Trigonal CdMg4S5 from first principles

This crystal was derived from CdZn4S5 (R3m; itself made from CdZn4Se5 by substitution) by replacing Zn by Mg.

How was it computed?
PBEsol: plane-wave DFT, gave the structure
SevenNet-0: machine-learned potential, relaxed for itself
r2SCAN: meta-GGA DFT, at the PBEsol geometry

Computing times, on virtual CPUs of a shared Intel Xeon (Granite Rapids) server
Method | k-points | One run
PBEsol | 8×8×8 | 2.8 min on 1 CPU
r2SCAN | 8×8×8 | 4.5 min on 1 CPU
SevenNet-0 | n/a | under 1 s on 1 CPU
One run is the wall time to compute the 10-atom cell from scratch, at fixed geometry with those k-points, plus any analysis of its bands, orbitals and charges, which differs between methods.

The formation energy's elemental references include the S8 molecule.

Where are the atoms?
The crystal is trigonal (R3m). Its primitive cell in extended XYZ format, in Å:
10
Lattice="4.0237 0 0 -2.0119 -3.4847 0 0 2.3231 -16.3966" pbc="T T T"
S 0 0 -2.544
S 0 -2.323 -5.772
S 2.012 -1.162 -9.017
S 0 0 -12.263
S 2.012 1.162 -15.498
Mg 0 -2.323 -3.322
Mg 2.012 -1.162 -6.569
Mg 0 0 -9.815
Mg 2.012 1.162 -13.055
Cd 0 0 -0.028

Mg has 4 S at 2.44 to 2.46 Å; Cd has 4 S at 2.50 to 2.52 Å.

What does the calculation predict?
Property | PBEsol | SevenNet-0 | r2SCAN
Band gap (eV) | 2.22 | n/a | 2.90
Formation energy (eV/atom) | −1.264 | −1.256 | n/a
Volume per atom (Å³) | 22.99 | 23.72 | n/a
Bulk modulus (GPa) | n/a | 53 | n/a
Harmonic-mean electron mass (m_e) | 0.238 | n/a | 0.280
Harmonic-mean hole mass (m_e) | 0.60 | n/a | 0.65

In PBEsol the gap is direct; the valence edge is mainly S p; the conduction edge is mainly S s and Cd s.

What is known of its stability?
At 0 K, SevenNet-0 finds no imaginary vibration in a supercell of 40 atoms.